Relaxed structures: GaF3

Films of GaF3 with (10-10) faces were cut to different thicknesses. Each has the bulk's composition, and bare surfaces. The in-plane lattice was held at the bulk's, and all atoms relaxed.

GaF3 (R-3c), relaxed in HSE06:
{"group": "R-3c", "cell": {"a": 5.088, "c": 13.084}, "sites": [["F", "18e", 0, 0.405, 0.25], ["Ga", "6b", 0, 0, 0]]}

The (10-10) surface of GaF3 (R-3c), 4.3 Å film, relaxed in HSE06 (doubtful: the cells may differ in a second way, such as a distortion that only some of them made, so their differences needn't come from the stated change):
24
Lattice="5.0878 0 0 0 13.0843 0 0 0 16.3175" pbc="T T F"
F 1.682 1.663 5.681
F 3.406 8.206 5.681
F 1.199 4.214 6.735
F 3.889 10.756 6.735
Ga 2.097 2.501 7.123
Ga 2.991 9.044 7.123
F 3.711 3.402 7.187
F 1.377 9.945 7.187
F 4.226 6.014 7.762
F 0.862 12.556 7.762
F 2.843 1.09 8.159
Ga 0 4.361 8.159
F 2.245 7.632 8.159
Ga 0 10.904 8.159
F 0.862 2.709 8.555
F 4.226 9.251 8.555
F 1.377 5.32 9.131
F 3.711 11.863 9.131
Ga 2.991 6.221 9.195
Ga 2.097 12.764 9.195
F 3.889 4.509 9.583
F 1.199 11.051 9.583
F 1.682 0.517 10.637
F 3.406 7.059 10.637

The (10-10) surface of GaF3 (R-3c), 4.3 Å film, relaxed in PBEsol (doubtful: the cells may differ in a second way, such as a distortion that only some of them made, so their differences needn't come from the stated change):
24
Lattice="4.9878 0 0 0 13.1177 0 0 0 16.3175" pbc="T T F"
F 1.57 1.689 5.721
F 3.418 8.248 5.721
F 1.28 4.286 6.791
F 3.708 10.845 6.791
Ga 2.087 2.513 7.145
F 3.742 3.35 7.09
Ga 2.901 9.072 7.145
F 1.245 9.909 7.09
F 4.099 6.007 7.708
F 0.889 12.566 7.708
F 2.862 1.093 8.159
Ga 0 4.373 8.159
F 2.126 7.652 8.159
Ga 0 10.931 8.159
F 0.889 2.738 8.61
F 4.099 9.297 8.61
F 1.245 5.395 9.228
Ga 2.901 6.232 9.172
F 3.742 11.954 9.228
Ga 2.087 12.791 9.172
F 3.708 4.459 9.526
F 1.28 11.018 9.526
F 1.57 0.497 10.597
F 3.418 7.056 10.597

The (10-10) surface of GaF3 (R-3c), 4.3 Å film, relaxed in r2SCAN (doubtful: the cells may differ in a second way, such as a distortion that only some of them made, so their differences needn't come from the stated change):
24
Lattice="4.9366 0 0 0 13.1039 0 0 0 16.3175" pbc="T T F"
F 1.514 1.692 5.759
F 3.423 8.244 5.759
F 1.306 4.294 6.825
F 3.63 10.846 6.825
F 3.735 3.33 7.083
F 1.202 9.882 7.083
Ga 2.082 2.512 7.159
Ga 2.855 9.063 7.159
F 4.045 5.99 7.7
F 0.892 12.542 7.7
F 2.849 1.092 8.159
Ga 0 4.368 8.159
F 2.087 7.644 8.159
Ga 0 10.92 8.159
F 0.892 2.746 8.618
F 4.045 9.298 8.618
F 1.202 5.406 9.235
Ga 2.855 6.224 9.158
F 3.735 11.958 9.235
Ga 2.082 12.776 9.158
F 3.63 4.442 9.493
F 1.306 10.994 9.493
F 1.514 0.492 10.558
F 3.423 7.044 10.558

The (10-10) surface of GaF3 (R-3c), 5.8 Å film, relaxed in HSE06:
32
Lattice="5.0878 0 0 0 13.0843 0 0 0 17.7574" pbc="T T F"
F 2.05 1.517 5.533
F 3.037 8.06 5.533
F 0.665 5.471 6.669
F 4.423 12.013 6.669
F 4.099 3.273 6.878
F 0.989 9.815 6.878
Ga 2.67 2.172 6.979
Ga 2.418 8.714 6.979
F 1.477 3.187 7.903
F 3.611 9.729 7.903
Ga 0.041 4.54 8.004
Ga 5.047 11.082 8.004
F 3.149 1.028 8.309
F 3.554 5.521 8.349
F 1.939 7.571 8.309
F 1.534 12.063 8.349
F 4.483 3.333 9.449
F 1.01 5.383 9.409
F 0.605 9.875 9.449
F 4.078 11.925 9.409
Ga 2.585 6.364 9.754
Ga 2.503 12.906 9.754
F 1.067 1.175 9.854
F 4.021 7.717 9.854
Ga 4.962 2.189 10.778
Ga 0.126 8.731 10.778
F 3.533 1.088 10.879
F 1.555 7.63 10.879
F 3.209 5.433 11.088
F 1.879 11.975 11.088
F 0.493 2.844 12.225
F 4.594 9.386 12.225

The (10-10) surface of GaF3 (R-3c), 5.8 Å film, relaxed in PBEsol:
32
Lattice="4.9878 0 0 0 13.1177 0 0 0 17.7574" pbc="T T F"
F 1.91 1.524 5.633
F 3.078 8.083 5.633
F 0.723 5.454 6.682
F 4.264 12.012 6.682
F 4.066 3.268 6.837
F 0.922 9.827 6.837
Ga 2.625 2.184 7.041
Ga 2.362 8.743 7.041
F 1.499 3.217 8.037
Ga 0.038 4.556 8.016
F 3.489 9.776 8.037
Ga 4.95 11.115 8.016
F 3.189 1.022 8.333
F 3.426 5.532 8.278
F 1.799 7.58 8.333
F 1.562 12.091 8.278
F 4.293 3.351 9.425
F 0.695 9.91 9.425
F 0.932 5.399 9.479
F 4.056 11.958 9.479
F 0.995 1.155 9.72
Ga 2.532 6.375 9.741
F 3.993 7.714 9.72
Ga 2.456 12.934 9.741
Ga 4.856 2.188 10.717
Ga 0.131 8.747 10.717
F 3.416 1.104 10.92
F 1.572 7.663 10.92
F 3.217 5.478 11.076
F 1.771 12.037 11.076
F 0.584 2.848 12.125
F 4.404 9.407 12.125

The (10-10) surface of GaF3 (R-3c), 5.8 Å film, relaxed in r2SCAN:
32
Lattice="4.9366 0 0 0 13.1039 0 0 0 17.7574" pbc="T T F"
F 1.851 1.524 5.673
F 3.086 8.076 5.673
F 0.749 5.46 6.706
F 4.188 12.012 6.706
F 4.036 3.267 6.846
F 0.9 9.819 6.846
Ga 2.609 2.178 7.054
Ga 2.327 8.73 7.054
F 1.499 3.224 8.046
Ga 0.047 4.551 8.018
F 3.438 9.775 8.046
Ga 4.89 11.103 8.018
F 3.161 1.024 8.343
F 3.395 5.527 8.279
F 1.775 7.575 8.343
F 1.541 12.079 8.279
F 4.244 3.344 9.414
F 0.693 9.896 9.414
F 0.927 5.393 9.479
F 4.009 11.945 9.479
F 0.97 1.144 9.711
Ga 2.515 6.369 9.739
F 3.967 7.696 9.711
Ga 2.422 12.921 9.739
Ga 4.795 2.19 10.703
Ga 0.141 8.742 10.703
F 3.369 1.101 10.911
F 1.568 7.653 10.911
F 3.217 5.46 11.051
F 1.72 12.012 11.051
F 0.618 2.844 12.084
F 4.319 9.396 12.084

The (10-10) surface of GaF3 (R-3c), 7.2 Å film, relaxed in HSE06:
40
Lattice="5.0878 0 0 0 13.0843 0 0 0 19.1972" pbc="T T F"
F 2.017 1.853 5.313
F 3.07 8.395 5.313
Ga 2.652 2.276 6.838
F 0.525 5.451 6.811
Ga 2.436 8.818 6.838
F 4.563 11.993 6.811
F 4.186 3.204 6.945
F 0.902 9.746 6.945
F 1.572 3.229 7.932
F 3.516 9.771 7.932
F 3.04 0.925 7.988
F 2.048 7.467 7.988
Ga 0.056 4.449 8.165
Ga 5.032 10.992 8.165
F 3.494 5.318 8.553
F 1.594 11.86 8.553
F 1.018 5.463 9.482
F 4.07 12.005 9.482
Ga 2.544 0 9.599
F 4.659 3.271 9.599
Ga 2.544 6.542 9.599
F 0.429 9.813 9.599
F 1.018 1.079 9.716
F 4.07 7.621 9.716
F 3.494 1.224 10.644
F 1.594 7.766 10.644
Ga 0.056 2.093 11.032
Ga 5.032 8.635 11.032
F 3.04 5.618 11.209
F 2.048 12.16 11.209
F 1.572 3.313 11.266
F 3.516 9.855 11.266
F 4.186 3.338 12.252
F 0.902 9.881 12.252
F 0.525 1.091 12.387
Ga 2.652 4.266 12.359
F 4.563 7.634 12.387
Ga 2.436 10.809 12.359
F 2.017 4.689 13.884
F 3.07 11.232 13.884

The (10-10) surface of GaF3 (R-3c), 7.2 Å film, relaxed in PBEsol:
40
Lattice="4.9878 0 0 0 13.1177 0 0 0 19.1972" pbc="T T F"
F 1.864 1.843 5.44
F 3.124 8.402 5.44
F 0.658 5.395 6.833
F 4.33 11.953 6.833
Ga 2.597 2.295 6.919
F 4.137 3.233 6.907
Ga 2.391 8.854 6.919
F 0.851 9.792 6.907
F 3.112 0.955 8.048
F 1.876 7.514 8.048
F 1.578 3.215 8.103
F 3.41 9.774 8.103
Ga 0.06 4.459 8.192
Ga 4.928 11.018 8.192
F 3.39 5.368 8.454
F 1.598 11.927 8.454
Ga 2.494 0 9.599
F 0.949 1.073 9.639
F 4.449 3.279 9.599
F 0.949 5.485 9.558
Ga 2.494 6.559 9.599
F 4.038 7.632 9.639
F 0.539 9.838 9.599
F 4.038 12.044 9.558
F 3.39 1.191 10.744
F 1.598 7.75 10.744
Ga 0.06 2.1 11.006
Ga 4.928 8.659 11.006
F 1.578 3.344 11.094
F 3.112 5.604 11.149
F 3.41 9.903 11.094
F 1.876 12.163 11.149
F 4.137 3.326 12.29
Ga 2.597 4.264 12.279
F 0.851 9.885 12.29
Ga 2.391 10.823 12.279
F 0.658 1.164 12.364
F 4.33 7.723 12.364
F 1.864 4.715 13.757
F 3.124 11.274 13.757

The (10-10) surface of GaF3 (R-3c), 7.2 Å film, relaxed in r2SCAN:
40
Lattice="4.9366 0 0 0 13.1039 0 0 0 19.1972" pbc="T T F"
F 1.808 1.825 5.494
F 3.129 8.377 5.494
Ga 2.574 2.29 6.944
F 4.098 3.239 6.922
F 0.688 5.391 6.861
Ga 2.363 8.842 6.944
F 0.839 9.791 6.922
F 4.249 11.943 6.861
F 3.1 0.974 8.081
F 1.567 3.218 8.123
F 1.837 7.525 8.081
F 3.369 9.77 8.123
Ga 0.06 4.454 8.201
Ga 4.877 11.006 8.201
F 3.357 5.376 8.444
F 1.58 11.928 8.444
Ga 2.468 0 9.599
F 0.933 1.075 9.632
F 4.387 3.276 9.599
F 0.933 5.477 9.565
Ga 2.468 6.552 9.599
F 4.003 7.627 9.632
F 0.55 9.828 9.599
F 4.003 12.029 9.565
F 3.357 1.176 10.753
F 1.58 7.728 10.753
Ga 0.06 2.098 10.997
Ga 4.877 8.65 10.997
F 1.567 3.334 11.074
F 3.1 5.578 11.116
F 3.369 9.886 11.074
F 1.837 12.13 11.116
F 0.688 1.161 12.336
F 4.098 3.313 12.275
Ga 2.574 4.262 12.253
F 4.249 7.713 12.336
F 0.839 9.865 12.275
Ga 2.363 10.814 12.253
F 1.808 4.727 13.703
F 3.129 11.279 13.703
